Sn2BiSbTe5 (P1)

This crystal was modelled from Sn2BiSbTe5 (Cm; itself made from Ge2Sb2Te5 by substitution) by rearranging the Sb and Bi atoms into a pattern of space group P1.

We optimised the atoms and lattice with plane-wave r2SCAN in VASP. For comparison we relaxed it with PBEsol (VASP) and the machine-learned potential PET-OMat-S.

Computing times, on virtual CPUs of a shared Intel Xeon server
Method | k-points | One run
r2SCAN (VASP) | 3×3×2 | 7.1 min on 4 CPUs
PBEsol (VASP) | 3×3×2 | 5.9 min on 2 CPUs
LAK (VASP) | 3×3×2 | 9.8 min on 4 CPUs
TASK (VASP) | 3×3×2 | 20 min on 4 CPUs
Hartree-Fock (VASP) | 2×2×1 | 4.5 min on 12 CPUs
HSE06 (VASP) | 2×2×1 | 2.8 min on 12 CPUs
PET-OMat-S | n/a | under 1 s on 1 CPU
One run is the wall time to compute the 18-atom cell from scratch, at fixed geometry with those k-points, plus any analysis of its bands, orbitals and charges, which differs between methods.

Optical values are for the mean permittivity over polarisations, from direct transitions, broadened by 0.1 eV or more, and lack excitons, local fields and phonons. They have a k-mesh of their own (4×4×4), which can leave them a few per cent off.

Triclinic, P1 (No. 1), with a = 7.702 Å, b = 7.723 Å, c = 11.792 Å, α = 108.5°, β = 102.9°, γ = 99.6°
Sn (0.750, 0.022, 0.7610), (0.241, 0.008, 0.2569), (0.767, 0.627, 0.9560), (0.265, 0.627, 0.4575)
Sb (0.728, 0.200, 0.1593), (0.259, 0.790, 0.8467)
Bi (0.233, 0.205, 0.6591), (0.757, 0.783, 0.3458)
Te (0.506, 0.802, 0.0946), (0.009, 0.793, 0.5986), (0.497, 0.385, 0.2881), (0.997, 0.399, 0.7940), (0.008, 0.994, 0.9949), (0.504, 0.997, 0.4969), (0.495, 0.601, 0.7019), (0.996, 0.592, 0.1979), (0.496, 0.186, 0.8983), (0.993, 0.189, 0.3924)

Property | Method and value
Formation energy (eV/atom) | r2SCAN gives −0.189, PBEsol gives −0.176, PET-OMat-S gives −0.196
Volume per atom (Å³) | r2SCAN gives 34.79, PBEsol gives 33.01, PET-OMat-S gives 35.55
Reflectance at 589 nm (%) | r2SCAN gives 61.4, PBEsol gives 68.2
Refractive index at 589 nm | r2SCAN gives 3.78, PBEsol gives 3.31

It has no band gap in r2SCAN.

At 0 K, PET-OMat-S finds no imaginary vibration in a supercell of 72 atoms. In r2SCAN another ordering, of space group P1, lies 2 meV/atom lower.